Relaxed structures: SnSi3O8

In SnSi3O8, every Si atom was replaced by C or Ge. Each began in the structure of SnSi3O8, and the atoms and the lattice relaxed within its symmetry.

SnC3O8 (C2/m), unstable to distortion according to a learned potential, relaxed in LDA (VASP) (doubtful):
{"group": "C2/m", "cell": {"a": 9.366, "b": 4.954, "c": 4.484, "beta": 93.7}, "sites": [["C", "2b", 0, 0.5, 0], ["C", "4f", 0.25, 0.25, 0.5], ["O", "4i", 0.1659, 0, 0.6683], ["O", "4i", 0.1971, 0.5, 0.6703], ["O", "8j", 0.081, 0.3035, 0.1919], ["Sn", "2a", 0, 0, 0]]}

SnGe3O8 (C2/m), relaxed in LDA (VASP):
{"group": "C2/m", "cell": {"a": 8.886, "b": 5.927, "c": 4.487, "beta": 90.78}, "sites": [["Ge", "2b", 0, 0.5, 0], ["Ge", "4f", 0.25, 0.25, 0.5], ["O", "4i", 0.1519, 0, 0.6655], ["O", "4i", 0.1567, 0.5, 0.7043], ["O", "8j", 0.1012, 0.267, 0.199], ["Sn", "2a", 0, 0, 0]]}

SnGe3O8 (C2/m), held on the lattice of SnSi3O8, relaxed in LDA (VASP):
{"group": "C2/m", "cell": {"a": 8.51, "b": 5.656, "c": 4.326, "beta": 91.58}, "sites": [["Ge", "2b", 0, 0.5, 0], ["Ge", "4f", 0.25, 0.25, 0.5], ["O", "4i", 0.1375, 0, 0.6408], ["O", "4i", 0.1409, 0.5, 0.6782], ["O", "8j", 0.1183, 0.2681, 0.1707], ["Sn", "2a", 0, 0, 0]]}
